Relaxed structures: Mg2ZnSb2

In Mg2ZnSb2, one Zn atom in 9 was replaced by Ga or Cd. All runs used one cell of 45 atoms, in which the atoms and the lattice relaxed.

Mg2ZnSb2 (P3m1), relaxed in r2SCAN:
{"group": "P3m1", "cell": {"a": 4.436, "c": 7.252}, "sites": [["Mg", "1a", 0, 0, 0.9997], ["Mg", "1c", "2/3", "1/3", 0.633], ["Sb", "1a", 0, 0, 0.387], ["Sb", "1b", "1/3", "2/3", 0.8502], ["Zn", "1b", "1/3", "2/3", 0.2468]]}

Ga substituting for Zn in Mg2ZnSb2 (P3m1), 1 in 9, relaxed in r2SCAN:
{"group": "R3m", "cell": {"a": 13.331, "c": 21.805}, "sites": [["Ga", "3a", 0, 0, 0.3617], ["Mg", "9b", 0.1082, 0.2163, 0.8987], ["Mg", "9b", 0.1082, 0.5541, 0.2342], ["Mg", "9b", 0.1087, 0.5544, 0.8997], ["Mg", "9b", 0.2208, 0.4417, 0.1125], ["Mg", "9b", 0.2215, 0.1107, 0.1117], ["Mg", "9b", 0.2218, 0.4436, 0.4433], ["Sb", "3a", 0, 0, 0.1627], ["Sb", "3a", 0, 0, 0.4942], ["Sb", "3a", 0, 0, 0.8252], ["Sb", "9b", 0.2214, 0.1107, 0.9825], ["Sb", "9b", 0.2217, 0.4434, 0.9824], ["Sb", "9b", 0.2221, 0.4442, 0.3144], ["Sb", "18c", 0.0004, 0.3323, 0.8282], ["Zn", "3a", 0, 0, 0.0302], ["Zn", "3a", 0, 0, 0.6931], ["Zn", "18c", 0.0002, 0.3324, 0.696]]}

Ga substituting for Zn in Mg2ZnSb2 (P3m1), 1 in 9, relaxed in PBEsol:
{"group": "R3m", "cell": {"a": 13.27, "c": 21.584}, "sites": [["Ga", "3a", 0, 0, 0.3611], ["Mg", "9b", 0.1082, 0.2164, 0.8994], ["Mg", "9b", 0.109, 0.5545, 0.9004], ["Mg", "9b", 0.1091, 0.5545, 0.2345], ["Mg", "9b", 0.2205, 0.441, 0.1121], ["Mg", "9b", 0.2213, 0.1106, 0.1113], ["Mg", "9b", 0.2218, 0.4436, 0.4429], ["Sb", "3a", 0, 0, 0.1641], ["Sb", "3a", 0, 0, 0.4945], ["Sb", "3a", 0, 0, 0.8259], ["Sb", "9b", 0.2212, 0.4424, 0.9807], ["Sb", "9b", 0.2213, 0.1106, 0.9812], ["Sb", "9b", 0.2221, 0.4443, 0.3129], ["Sb", "18c", 0.0004, 0.3321, 0.8292], ["Zn", "3a", 0, 0, 0.0307], ["Zn", "3a", 0, 0, 0.6936], ["Zn", "18c", 0.0004, 0.3323, 0.6964]]}

Ga substituting for Zn in Mg2ZnSb2 (P3m1), 1 in 9, relaxed in HSE06:
{"group": "R3m", "cell": {"a": 13.36, "c": 21.782}, "sites": [["Ga", "3a", 0, 0, 0.0281], ["Mg", "9b", 0.1081, 0.2162, 0.5656], ["Mg", "9b", 0.1083, 0.5541, 0.9009], ["Mg", "9b", 0.1088, 0.5544, 0.5664], ["Mg", "9b", 0.2209, 0.4418, 0.7798], ["Mg", "9b", 0.2213, 0.1107, 0.7789], ["Mg", "9b", 0.2218, 0.4437, 0.1105], ["Sb", "3a", 0, 0, 0.1613], ["Sb", "3a", 0, 0, 0.492], ["Sb", "3a", 0, 0, 0.8298], ["Sb", "9b", 0.2216, 0.1108, 0.649], ["Sb", "9b", 0.2219, 0.4438, 0.9808], ["Sb", "9b", 0.2221, 0.4442, 0.6487], ["Sb", "18c", 0.0004, 0.3323, 0.4951], ["Zn", "3a", 0, 0, 0.3587], ["Zn", "3a", 0, 0, 0.696], ["Zn", "18c", 0.0009, 0.3342, 0.0286]]}

Cd substituting for Zn in Mg2ZnSb2 (P3m1), 1 in 9, relaxed in r2SCAN:
{"group": "R3m", "cell": {"a": 13.352, "c": 21.779}, "sites": [["Cd", "3a", 0, 0, 0.3572], ["Mg", "9b", 0.1101, 0.2201, 0.8992], ["Mg", "9b", 0.1103, 0.5551, 0.2339], ["Mg", "9b", 0.1105, 0.5553, 0.9006], ["Mg", "9b", 0.2218, 0.4435, 0.1108], ["Mg", "9b", 0.2218, 0.4437, 0.4445], ["Mg", "9b", 0.2219, 0.111, 0.1121], ["Sb", "3a", 0, 0, 0.162], ["Sb", "3a", 0, 0, 0.4958], ["Sb", "3a", 0, 0, 0.8267], ["Sb", "9b", 0.216, 0.4319, 0.9805], ["Sb", "9b", 0.2219, 0.4438, 0.3155], ["Sb", "9b", 0.2222, 0.4443, 0.6496], ["Sb", "18c", 0.0001, 0.3332, 0.4945], ["Zn", "3a", 0, 0, 0.0293], ["Zn", "3a", 0, 0, 0.6943], ["Zn", "18c", 0.0003, 0.3355, 0.3631]]}

Cd substituting for Zn in Mg2ZnSb2 (P3m1), 1 in 9, relaxed in PBEsol:
{"group": "R3m", "cell": {"a": 13.276, "c": 21.598}, "sites": [["Cd", "3a", 0, 0, 0.0246], ["Mg", "9b", 0.1092, 0.2183, 0.5657], ["Mg", "9b", 0.1099, 0.555, 0.9012], ["Mg", "9b", 0.1108, 0.2216, 0.9018], ["Mg", "9b", 0.2214, 0.4428, 0.1103], ["Mg", "9b", 0.2219, 0.1109, 0.7782], ["Mg", "9b", 0.2219, 0.4438, 0.7769], ["Sb", "3a", 0, 0, 0.1637], ["Sb", "3a", 0, 0, 0.493], ["Sb", "3a", 0, 0, 0.8296], ["Sb", "9b", 0.2158, 0.4315, 0.6458], ["Sb", "9b", 0.2219, 0.4437, 0.9804], ["Sb", "9b", 0.222, 0.111, 0.6481], ["Sb", "18c", 0.0002, 0.3334, 0.8289], ["Zn", "3a", 0, 0, 0.3611], ["Zn", "3a", 0, 0, 0.6969], ["Zn", "18c", 0.0004, 0.3355, 0.0305]]}

Cd substituting for Zn in Mg2ZnSb2 (P3m1), 1 in 9, relaxed in HSE06:
{"group": "R3m", "cell": {"a": 13.383, "c": 21.722}, "sites": [["Cd", "3a", 0, 0, 0.3571], ["Mg", "9b", 0.1099, 0.2199, 0.8995], ["Mg", "9b", 0.11, 0.555, 0.234], ["Mg", "9b", 0.1107, 0.5553, 0.9008], ["Mg", "9b", 0.2218, 0.4436, 0.1113], ["Mg", "9b", 0.2218, 0.4436, 0.445], ["Mg", "9b", 0.222, 0.111, 0.1126], ["Sb", "3a", 0, 0, 0.1621], ["Sb", "3a", 0, 0, 0.4961], ["Sb", "3a", 0, 0, 0.8269], ["Sb", "9b", 0.2163, 0.4327, 0.98], ["Sb", "9b", 0.2219, 0.4438, 0.315], ["Sb", "9b", 0.2222, 0.4443, 0.6491], ["Sb", "18c", 0.0001, 0.3332, 0.4948], ["Zn", "3a", 0, 0, 0.0287], ["Zn", "3a", 0, 0, 0.6937], ["Zn", "18c", 0.0003, 0.3353, 0.3625]]}
